Relaxed structures: La3In2

The outermost plane of In on both faces of a (010) film of La3In2 was replaced by Al, Ga or Pb. The film has 10 atoms in its cell. They relaxed, at the in-plane lattice that an earlier step gave it.

A (010) film of La3In2, about 7 Å thick, relaxed in PBEsol (VASP):
10
Lattice="7.8865 0 0 0 5.2531 0 0 0 19.6141" pbc="T T F"
In 0 2.627 6.511
La 1.576 0 7.794
La 6.31 0 7.794
La 3.943 2.627 8.342
In 0 2.627 9.414
In 3.943 0 10.2
La 0 0 11.272
La 2.367 2.627 11.821
La 5.52 2.627 11.821
In 3.943 0 13.103

A (010) film of La3In2, about 7 Å thick, with Al for the outermost In, relaxed in PBEsol (VASP):
10
Lattice="7.8865 0 0 0 5.2531 0 0 0 19.5984" pbc="T T F"
Al 0 2.627 6.739
La 1.544 0 7.769
La 6.343 0 7.769
La 3.943 2.627 8.279
In 0 2.627 9.459
In 3.943 0 10.139
La 0 0 11.319
La 2.399 2.627 11.829
La 5.487 2.627 11.829
Al 3.943 0 12.859

A (010) film of La3In2, about 7 Å thick, with Ga for the outermost In, relaxed in PBEsol (VASP):
10
Lattice="7.8865 0 0 0 5.2531 0 0 0 19.5984" pbc="T T F"
Ga 0 2.627 6.791
La 1.528 0 7.744
La 6.359 0 7.744
La 3.943 2.627 8.284
In 0 2.627 9.484
In 3.943 0 10.115
La 0 0 11.315
La 2.416 2.627 11.854
La 5.471 2.627 11.854
Ga 3.943 0 12.808

A (010) film of La3In2, about 7 Å thick, with Pb for the outermost In, relaxed in PBEsol (VASP):
10
Lattice="7.8865 0 0 0 5.2531 0 0 0 19.5984" pbc="T T F"
Pb 0 2.627 6.409
La 1.566 0 7.754
La 6.321 0 7.754
La 3.943 2.627 8.354
In 0 2.627 9.382
In 3.943 0 10.216
La 0 0 11.244
La 2.378 2.627 11.845
La 5.509 2.627 11.845
Pb 3.943 0 13.189
